Relaxed structures: Mg2TeSO8

In Mg2TeSO8, every Mg atom was replaced by Ca, Zn or Cd. Each began in the structure of Mg2TeSO8, and the atoms and the lattice relaxed within its symmetry.

Ca2TeSO8 (P-4m2), unstable to distortion according to a learned potential, relaxed in PBEsol (VASP):
{"group": "P-4m2", "cell": {"a": 6.234, "c": 8.88}, "sites": [["Ca", "2g", 0, 0.5, 0.278], ["O", "4j", 0, 0.1945, 0.4044], ["O", "4k", 0.2648, 0.5, 0.1208], ["S", "1d", 0, 0, 0.5], ["Te", "1b", 0.5, 0.5, 0]]}

Ca2TeSO8 (P-4m2), unstable to distortion according to a learned potential, relaxed in r2SCAN (VASP):
{"group": "P-4m2", "cell": {"a": 6.258, "c": 8.881}, "sites": [["Ca", "2g", 0, 0.5, 0.2778], ["O", "4j", 0, 0.1925, 0.4049], ["O", "4k", 0.2673, 0.5, 0.1199], ["S", "1d", 0, 0, 0.5], ["Te", "1b", 0.5, 0.5, 0]]}

Zn2TeSO8 (P-4m2), unstable to distortion according to a learned potential, relaxed in PBEsol (VASP):
{"group": "P-4m2", "cell": {"a": 5.782, "c": 8.149}, "sites": [["O", "4j", 0, 0.208, 0.3956], ["O", "4k", 0.2479, 0.5, 0.1313], ["S", "1d", 0, 0, 0.5], ["Te", "1b", 0.5, 0.5, 0], ["Zn", "2g", 0, 0.5, 0.2827]]}

Zn2TeSO8 (P-4m2), unstable to distortion according to a learned potential, relaxed in r2SCAN (VASP):
{"group": "P-4m2", "cell": {"a": 5.776, "c": 8.129}, "sites": [["O", "4j", 0, 0.2072, 0.3961], ["O", "4k", 0.2501, 0.5, 0.1309], ["S", "1d", 0, 0, 0.5], ["Te", "1b", 0.5, 0.5, 0], ["Zn", "2g", 0, 0.5, 0.2819]]}

Cd2TeSO8 (P-4m2), unstable to distortion according to a learned potential, relaxed in r2SCAN (VASP):
{"group": "P-4m2", "cell": {"a": 6.154, "c": 8.634}, "sites": [["Cd", "2g", 0, 0.5, 0.2814], ["O", "4j", 0, 0.1943, 0.4016], ["O", "4k", 0.2627, 0.5, 0.1217], ["S", "1d", 0, 0, 0.5], ["Te", "1b", 0.5, 0.5, 0]]}

Cd2TeSO8 (P-4m2), held on the lattice of Mg2TeSO8, relaxed in HSE06 (VASP):
{"group": "P-4m2", "cell": {"a": 5.764, "c": 8.164}, "sites": [["Cd", "2g", 0, 0.5, 0.2893], ["O", "4j", 0, 0.1966, 0.3964], ["O", "4k", 0.2472, 0.5, 0.117], ["S", "1d", 0, 0, 0.5], ["Te", "1b", 0.5, 0.5, 0]]}

Cd2TeSO8 (P-4m2), held on the lattice of Mg2TeSO8, relaxed in PBEsol (VASP):
{"group": "P-4m2", "cell": {"a": 5.788, "c": 8.233}, "sites": [["Cd", "2g", 0, 0.5, 0.2886], ["O", "4j", 0, 0.198, 0.3957], ["O", "4k", 0.2376, 0.5, 0.1114], ["S", "1d", 0, 0, 0.5], ["Te", "1b", 0.5, 0.5, 0]]}

Cd2TeSO8 (P-4m2), held on the lattice of Mg2TeSO8, relaxed in r2SCAN (VASP):
{"group": "P-4m2", "cell": {"a": 5.77, "c": 8.178}, "sites": [["Cd", "2g", 0, 0.5, 0.2899], ["O", "4j", 0, 0.1967, 0.3958], ["O", "4k", 0.2423, 0.5, 0.1144], ["S", "1d", 0, 0, 0.5], ["Te", "1b", 0.5, 0.5, 0]]}
